Relaxed structures: CdMgSSe

In CdMgSSe, one S atom in 8 was replaced by N, P or As. All runs used one cell of 32 atoms, in which the atoms and the lattice relaxed.

N substituting for S in CdMgSSe (Pmm2), 1 in 8, relaxed in r2SCAN:
{"group": "Fmm2", "cell": {"a": 16.323, "b": 16.635, "c": 11.735}, "sites": [["Cd", "8c", 0, 0.1044, 0.3479], ["Cd", "8c", 0, 0.1278, 0.8684], ["Cd", "16e", 0.2496, 0.1237, 0.37], ["Mg", "8d", 0.1061, 0, 0.1472], ["Mg", "8d", 0.1271, 0, 0.6318], ["Mg", "16e", 0.1236, 0.2499, 0.6302], ["N", "4a", 0, 0, 0.2371], ["S", "4a", 0, 0, 0.746], ["S", "8b", 0.25, 0.25, 0.2451], ["S", "8c", 0, 0.2455, 0.2476], ["S", "8d", 0.2447, 0, 0.2428], ["Se", "16e", 0.1202, 0.1242, 0.5033], ["Se", "16e", 0.1246, 0.1222, 0.0103]]}

N substituting for S in CdMgSSe (Pmm2), 1 in 8, relaxed in PBEsol:
{"group": "Fmm2", "cell": {"a": 16.336, "b": 16.51, "c": 11.623}, "sites": [["Cd", "8c", 0, 0.1049, 0.3485], ["Cd", "8c", 0, 0.1277, 0.8689], ["Cd", "16e", 0.2493, 0.1236, 0.3703], ["Mg", "8d", 0.1061, 0, 0.1482], ["Mg", "8d", 0.1271, 0, 0.6323], ["Mg", "16e", 0.1237, 0.25, 0.6307], ["N", "4a", 0, 0, 0.2385], ["S", "4a", 0, 0, 0.7466], ["S", "8b", 0.25, 0.25, 0.246], ["S", "8c", 0, 0.2453, 0.2485], ["S", "8d", 0.2445, 0, 0.243], ["Se", "16e", 0.12, 0.1243, 0.5016], ["Se", "16e", 0.1248, 0.1218, 0.0086]]}

P substituting for S in CdMgSSe (Pmm2), 1 in 8, spin-polarized, relaxed in r2SCAN:
{"group": "Fmm2", "cell": {"a": 16.842, "b": 16.916, "c": 11.587}, "sites": [["Cd", "8c", 0, 0.1216, 0.6238], ["Cd", "8c", 0, 0.1299, 0.1072], ["Cd", "16e", 0.2485, 0.1257, 0.62], ["Mg", "8d", 0.1218, 0, 0.3768], ["Mg", "8d", 0.1333, 0, 0.8895], ["Mg", "16e", 0.1251, 0.2483, 0.3811], ["P", "4a", 0, 0, 0.996], ["S", "4a", 0, 0, 0.4935], ["S", "8b", 0.25, 0.25, 0.4933], ["S", "8c", 0, 0.243, 0.492], ["S", "8d", 0.2423, 0, 0.4965], ["Se", "16e", 0.1238, 0.1252, 0.2513], ["Se", "16e", 0.1251, 0.1243, 0.7608]]}

P substituting for S in CdMgSSe (Pmm2), 1 in 8, spin-polarized, relaxed in PBEsol:
{"group": "Fmm2", "cell": {"a": 16.789, "b": 16.815, "c": 11.495}, "sites": [["Cd", "8c", 0, 0.1217, 0.6237], ["Cd", "8c", 0, 0.1287, 0.1066], ["Cd", "16e", 0.2486, 0.1256, 0.6199], ["Mg", "8d", 0.1218, 0, 0.377], ["Mg", "8d", 0.1327, 0, 0.89], ["Mg", "16e", 0.125, 0.2485, 0.3817], ["P", "4a", 0, 0, 0.996], ["S", "4a", 0, 0, 0.4946], ["S", "8b", 0.25, 0.25, 0.4944], ["S", "8c", 0, 0.2434, 0.4936], ["S", "8d", 0.2424, 0, 0.4975], ["Se", "16e", 0.1237, 0.1254, 0.25], ["Se", "16e", 0.1251, 0.1243, 0.7593]]}

As substituting for S in CdMgSSe (Pmm2), 1 in 8, spin-polarized, relaxed in r2SCAN:
{"group": "Fmm2", "cell": {"a": 16.879, "b": 16.942, "c": 11.613}, "sites": [["As", "4a", 0, 0, 0.995], ["Cd", "8c", 0, 0.1211, 0.6239], ["Cd", "8c", 0, 0.1331, 0.1108], ["Cd", "16e", 0.2487, 0.1259, 0.6195], ["Mg", "8d", 0.1213, 0, 0.3768], ["Mg", "8d", 0.1365, 0, 0.8865], ["Mg", "16e", 0.1252, 0.2485, 0.3815], ["S", "4a", 0, 0, 0.4935], ["S", "8b", 0.25, 0.25, 0.4932], ["S", "8c", 0, 0.2419, 0.4916], ["S", "8d", 0.2412, 0, 0.4969], ["Se", "16e", 0.1244, 0.1255, 0.2521], ["Se", "16e", 0.1254, 0.1247, 0.7599]]}

As substituting for S in CdMgSSe (Pmm2), 1 in 8, spin-polarized, relaxed in PBEsol:
{"group": "Fmm2", "cell": {"a": 16.828, "b": 16.845, "c": 11.519}, "sites": [["As", "4a", 0, 0, 0.9946], ["Cd", "8c", 0, 0.1211, 0.624], ["Cd", "8c", 0, 0.1326, 0.1101], ["Cd", "16e", 0.2486, 0.1259, 0.6195], ["Mg", "8d", 0.1212, 0, 0.3768], ["Mg", "8d", 0.1365, 0, 0.8871], ["Mg", "16e", 0.1252, 0.2485, 0.3821], ["S", "4a", 0, 0, 0.4946], ["S", "8b", 0.25, 0.25, 0.4943], ["S", "8c", 0, 0.242, 0.493], ["S", "8d", 0.241, 0, 0.4982], ["Se", "16e", 0.1244, 0.1256, 0.2507], ["Se", "16e", 0.1253, 0.1247, 0.7587]]}
